Computed properties of Ag2I4BrCl (Pm)

Ag2I4BrCl was modelled from CuI2Br (P21/m) by replacing 50% of the Br by Cl in an ordered pattern, then replacing Cu by Ag.

How was it computed?
We optimised the atoms and lattice with plane-wave r2SCAN in VASP, keeping the symmetry. For comparison we relaxed it with the hybrid HSE06 (VASP) and PBEsol (VASP).

Computing times, on virtual CPUs of a shared Intel Xeon server
Method | k-points | One run
r2SCAN (VASP) | 6×2×5 | 4.3 min on 4 CPUs
PBEsol (VASP) | 6×2×5 | 3.9 min on 1 CPU
HSE06 (VASP) | 3×1×3 | 4.1 min on 2 CPUs
DSH (VASP) | 3×1×3 | 3.7 min on 2 CPUs
One run is the wall time to compute the 8-atom cell from scratch, at fixed geometry with those k-points, plus any analysis of its bands, orbitals and charges, which differs between methods. One run of DSH (VASP) leaves out the run for its permittivity. Semilocal runs correct the energies, forces and stresses of HSE06 (VASP) for a coarse k-mesh, and a single run's time leaves them out.

Spin-orbit coupling is left out of the properties listed below, though the crystal holds I. The formation energy's elemental references include the Br2 molecule and the I2 molecule. The HSE06 k-mesh is coarse, which can put its gap about 0.1 eV off.

Where are the atoms?
The crystal is monoclinic (Pm). Its primitive cell in POSCAR format:
Ag2I4BrCl
1.0
4.3565 0 0.2881
0 12.6726 0
-1.6046 0 5.1027
Ag Cl Br I
2 1 1 4
Direct
0.9167 0.75 0.1755
0.1006 0.25 0.8498
0.4932 0.75 0.4402
0.5106 0.25 0.5482
0.1577 0.0699 0.1697
0.8318 0.9225 0.8236
0.8318 0.5775 0.8236
0.1577 0.4301 0.1697

What does the calculation predict?
Property | r2SCAN | HSE06 | PBEsol
Band gap (eV) | 1.49 | 2.36 | 1.16
Formation energy (eV/atom) | −0.397 | −0.354 | −0.368
Volume per atom (Å³) | 35.95 | 38.01 | 34.07
Harmonic-mean electron mass (m_e) | 0.645 | n/a | 0.469

In r2SCAN the gap is indirect; the valence edge is mainly I p and Ag d; the conduction edge is mainly I p. The machine-learned potential PET-OMAD-S+D3(BJ) disagrees on the volume per atom, giving 30.46 Å³. Local-orbital PBEsol+D3 in the program SIESTA has no result, as it relaxes the crystal to another structure. The tight-binding model GFN1-xTB has no result, as it relaxes the crystal to another structure.

What is known of its stability?
At 0 K, the machine-learned potential PET-OMAD-S+D3(BJ) finds no imaginary vibration in a supercell of 64 atoms.